Relaxed structures: Hf4S2Se3Te3

One point defect at a time was put into Hf4S2Se3Te3: Te vacancy (site 3 of 3); Hf vacancy (site 4 of 4). The perfect cell has 36 atoms. Its lattice was held, and the atoms relaxed.

Hf4S2Se3Te3 (P3m1), relaxed in PBE+D3(BJ) (VASP):
{"group": "P3m1", "cell": {"a": 3.743, "c": 24.958}, "sites": [["Hf", "1a", 0, 0, 0.2638], ["Hf", "1a", 0, 0, 0.4936], ["Hf", "1a", 0, 0, 0.7531], ["Hf", "1a", 0, 0, 0.9847], ["S", "1b", "1/3", "2/3", 0.3164], ["S", "1c", "2/3", "1/3", 0.9322], ["Se", "1b", "1/3", "2/3", 0.816], ["Se", "1c", "2/3", "1/3", 0.4324], ["Se", "1c", "2/3", "1/3", 0.6899], ["Te", "1b", "1/3", "2/3", 0.0612], ["Te", "1b", "1/3", "2/3", 0.5694], ["Te", "1c", "2/3", "1/3", 0.1873]]}

A neutral Te vacancy (site 3 of 3) in Hf4S2Se3Te3 (P3m1), 36-atom cell, relaxed in PBE+D3(BJ) (VASP):
{"group": "P31m", "cell": {"a": 6.483, "c": 24.958}, "sites": [["Hf", "3c", 0, 0.3333, 0.5063], ["Hf", "3c", 0, 0.3336, 0.2468], ["Hf", "3c", 0, 0.3338, 0.7361], ["Hf", "3c", 0, 0.3854, 0.0184], ["S", "1a", 0, 0, 0.6835], ["S", "2b", "1/3", "2/3", 0.6836], ["S", "3c", 0, 0.7042, 0.067], ["Se", "1a", 0, 0, 0.1841], ["Se", "2b", "1/3", "2/3", 0.1835], ["Se", "3c", 0, 0.6667, 0.3099], ["Se", "3c", 0, 0.6667, 0.5675], ["Te", "1a", 0, 0, 0.4304], ["Te", "2b", "1/3", "2/3", 0.4304], ["Te", "2b", "1/3", "2/3", 0.9372], ["Te", "3c", 0, 0.6681, 0.8127]]}

A neutral Hf vacancy (site 4 of 4) in Hf4S2Se3Te3 (P3m1), 36-atom cell, relaxed in PBE+D3(BJ) (VASP):
35
Lattice="0 6.4827 0 -5.6142 -3.2414 0 0 0 24.9582" pbc="T T T"
Hf -3.924 -0.056 0.494
Hf -0.181 -0.054 0.502
Hf -2.054 3.187 0.549
S -2.053 -1.12 1.818
S -3.931 2.097 1.818
S -0.169 2.101 1.82
Se -3.78 -2.177 4.635
Se -1.909 1.064 4.635
Se -0.038 4.305 4.635
Hf -3.777 -0.015 6.201
Hf -0.034 -0.015 6.201
Hf -1.906 3.226 6.202
Se -1.903 -1.095 7.774
Se -3.774 2.146 7.774
Se -0.032 2.147 7.774
Te -5.541 1.094 10.706
Te -1.8 1.093 10.707
Te -3.671 4.335 10.707
Hf -3.666 0.015 12.608
Hf -5.535 3.256 12.609
Hf -1.79 3.258 12.607
Se -5.537 -1.069 14.121
Se -3.658 2.18 14.117
Se -1.793 5.42 14.119
S -5.389 1.092 16.787
S -3.455 4.397 16.969
S -1.594 1.211 17.225
Hf -3.548 0.075 18.008
Hf -1.536 3.451 18.083
Te -1.963 -1.118 20.302
Te -5.187 -0.867 20.259
Te -4.611 2.09 20.312
Te -2.055 1.045 23.543
Te -3.914 -2.234 23.566
Te -0.204 4.255 23.585
